Trigonal SbNbS4 from first principles

SbNbS4 was built from SbVS4 (P3m1; itself made from SnS2 by substitution) by replacing V by Nb.

VASP relaxed the cell in PBE+D3(BJ), with PBE PAW potentials (S, Nb_sv, Sb), a 500 eV cutoff, Gaussian smearing of 0.1 eV.

Computing times, on virtual CPUs of a shared server
Method | k-points | One run
PBE+D3(BJ) (VASP) | 12×12×3 | 1.8 min on 1 CPU
SCAN (VASP) | 12×12×3 | 5 min on 1 CPU
One run is the wall time to compute the 6-atom cell from scratch, at fixed geometry with those k-points, plus any analysis of its bands, orbitals and charges, which differs between methods.

The density of states is a broadened average over interpolated bands, and can be 20% or more from the value at the Fermi level itself. The formation energy's elemental references include the S8 molecule.

{"space_group": "P3m1 (No. 156)", "abc_angstrom": [3.495, 3.495, 11.754], "angles": [90, 90, 120], "sites": [["S", "1c", 0.6667, 0.3333, 0.7632], ["S", "1b", 0.3333, 0.6667, 0.2512], ["S", "1a", 0, 0, 0.9998], ["S", "1a", 0, 0, 0.4857], ["Nb", "1c", 0.6667, 0.3333, 0.1256], ["Sb", "1b", 0.3333, 0.6667, 0.6245]]}

Method | Formation energy (eV/atom) | Volume per atom (Å³) | Density of states at E_F (states/eV per atom)
PBE+D3(BJ) | −0.623 | 20.72 | 0.61

It has no band gap in PBE+D3(BJ), and the states at the Fermi level are mainly Nb d and S p.